Relaxed structures: Ti10Zn8AlGa

In Ti10Zn8AlGa, every Al atom was replaced by Ge or In. Each began in the structure of Ti10Zn8AlGa, and the atoms and the lattice relaxed within its symmetry.

Ti10Zn8AlGa (I4/mmm), relaxed in SG4 (VASP):
{"group": "I4/mmm", "cell": {"a": 3.951, "c": 38.484}, "sites": [["Al", "2a", 0, 0, 0], ["Ga", "2b", 0, 0, 0.5], ["Ti", "4d", 0, 0.5, 0.25], ["Ti", "8g", 0, 0.5, 0.0508], ["Ti", "8g", 0, 0.5, 0.1505], ["Zn", "4e", 0, 0, 0.101], ["Zn", "4e", 0, 0, 0.2003], ["Zn", "4e", 0, 0, 0.2997], ["Zn", "4e", 0, 0, 0.3991]]}

Ti10Zn8AlGa (I4/mmm), relaxed in r2SCAN+SOC (our DFT code):
{"group": "I4/mmm", "cell": {"a": 3.982, "c": 38.525}, "sites": [["Al", "2a", 0, 0, 0], ["Ga", "2b", 0, 0, 0.5], ["Ti", "4d", 0, 0.5, 0.25], ["Ti", "8g", 0, 0.5, 0.0508], ["Ti", "8g", 0, 0.5, 0.1505], ["Zn", "4e", 0, 0, 0.1011], ["Zn", "4e", 0, 0, 0.2004], ["Zn", "4e", 0, 0, 0.2997], ["Zn", "4e", 0, 0, 0.399]]}

Ti10Zn8AlGa (I4/mmm), relaxed in HSE06 (our DFT code):
{"group": "I4/mmm", "cell": {"a": 3.997, "c": 38.746}, "sites": [["Al", "2a", 0, 0, 0], ["Ga", "2b", 0, 0, 0.5], ["Ti", "4d", 0, 0.5, 0.25], ["Ti", "8g", 0, 0.5, 0.0502], ["Ti", "8g", 0, 0.5, 0.1503], ["Zn", "4e", 0, 0, 0.1011], ["Zn", "4e", 0, 0, 0.2003], ["Zn", "4e", 0, 0, 0.2998], ["Zn", "4e", 0, 0, 0.3991]]}

Ti10Zn8GaGe (I4/mmm), relaxed in PBEsol (our DFT code):
{"group": "I4/mmm", "cell": {"a": 3.925, "c": 38.575}, "sites": [["Ga", "2b", 0, 0, 0.5], ["Ge", "2a", 0, 0, 0], ["Ti", "4d", 0, 0.5, 0.25], ["Ti", "8g", 0, 0.5, 0.0499], ["Ti", "8g", 0, 0.5, 0.1503], ["Zn", "4e", 0, 0, 0.1003], ["Zn", "4e", 0, 0, 0.2001], ["Zn", "4e", 0, 0, 0.2998], ["Zn", "4e", 0, 0, 0.3996]]}

Ti10Zn8GaGe (I4/mmm), relaxed in SG4 (VASP):
{"group": "I4/mmm", "cell": {"a": 3.936, "c": 38.582}, "sites": [["Ga", "2b", 0, 0, 0.5], ["Ge", "2a", 0, 0, 0], ["Ti", "4d", 0, 0.5, 0.25], ["Ti", "8g", 0, 0.5, 0.0497], ["Ti", "8g", 0, 0.5, 0.1502], ["Zn", "4e", 0, 0, 0.1002], ["Zn", "4e", 0, 0, 0.2001], ["Zn", "4e", 0, 0, 0.2999], ["Zn", "4e", 0, 0, 0.3997]]}

Ti10Zn8GaGe (I4/mmm), relaxed in r2SCAN+SOC (our DFT code):
{"group": "I4/mmm", "cell": {"a": 3.974, "c": 38.538}, "sites": [["Ga", "2b", 0, 0, 0.5], ["Ge", "2a", 0, 0, 0], ["Ti", "4d", 0, 0.5, 0.25], ["Ti", "8g", 0, 0.5, 0.0497], ["Ti", "8g", 0, 0.5, 0.1501], ["Zn", "4e", 0, 0, 0.1003], ["Zn", "4e", 0, 0, 0.2001], ["Zn", "4e", 0, 0, 0.2999], ["Zn", "4e", 0, 0, 0.3996]]}

Ti10Zn8GaGe (I4/mmm), relaxed in HSE06 (our DFT code):
{"group": "I4/mmm", "cell": {"a": 3.984, "c": 38.852}, "sites": [["Ga", "2b", 0, 0, 0.5], ["Ge", "2a", 0, 0, 0], ["Ti", "4d", 0, 0.5, 0.25], ["Ti", "8g", 0, 0.5, 0.0488], ["Ti", "8g", 0, 0.5, 0.1497], ["Zn", "4e", 0, 0, 0.1002], ["Zn", "4e", 0, 0, 0.2], ["Zn", "4e", 0, 0, 0.2999], ["Zn", "4e", 0, 0, 0.3997]]}

Ti10Zn8InGa (I4/mmm), relaxed in PBEsol (our DFT code):
{"group": "I4/mmm", "cell": {"a": 3.948, "c": 39.022}, "sites": [["Ga", "2b", 0, 0, 0.5], ["In", "2a", 0, 0, 0], ["Ti", "4d", 0, 0.5, 0.25], ["Ti", "8g", 0, 0.5, 0.0549], ["Ti", "8g", 0, 0.5, 0.1525], ["Zn", "4e", 0, 0, 0.1033], ["Zn", "4e", 0, 0, 0.2012], ["Zn", "4e", 0, 0, 0.2988], ["Zn", "4e", 0, 0, 0.3967]]}

Ti10Zn8InGa (I4/mmm), relaxed in SG4 (VASP):
{"group": "I4/mmm", "cell": {"a": 3.958, "c": 39.077}, "sites": [["Ga", "2b", 0, 0, 0.5], ["In", "2a", 0, 0, 0], ["Ti", "4d", 0, 0.5, 0.25], ["Ti", "8g", 0, 0.5, 0.0549], ["Ti", "8g", 0, 0.5, 0.1525], ["Zn", "4e", 0, 0, 0.1033], ["Zn", "4e", 0, 0, 0.2012], ["Zn", "4e", 0, 0, 0.2988], ["Zn", "4e", 0, 0, 0.3967]]}

Ti10Zn8InGa (I4/mmm), relaxed in r2SCAN+SOC (our DFT code):
{"group": "I4/mmm", "cell": {"a": 3.986, "c": 39.207}, "sites": [["Ga", "2b", 0, 0, 0.5], ["In", "2a", 0, 0, 0], ["Ti", "4d", 0, 0.5, 0.25], ["Ti", "8g", 0, 0.5, 0.0549], ["Ti", "8g", 0, 0.5, 0.1526], ["Zn", "4e", 0, 0, 0.1034], ["Zn", "4e", 0, 0, 0.2012], ["Zn", "4e", 0, 0, 0.2988], ["Zn", "4e", 0, 0, 0.3966]]}

Ti10Zn8InGa (I4/mmm), relaxed in HSE06 (our DFT code):
{"group": "I4/mmm", "cell": {"a": 3.992, "c": 39.578}, "sites": [["Ga", "2b", 0, 0, 0.5], ["In", "2a", 0, 0, 0], ["Ti", "4d", 0, 0.5, 0.25], ["Ti", "8g", 0, 0.5, 0.0544], ["Ti", "8g", 0, 0.5, 0.1525], ["Zn", "4e", 0, 0, 0.1032], ["Zn", "4e", 0, 0, 0.2012], ["Zn", "4e", 0, 0, 0.2988], ["Zn", "4e", 0, 0, 0.3968]]}
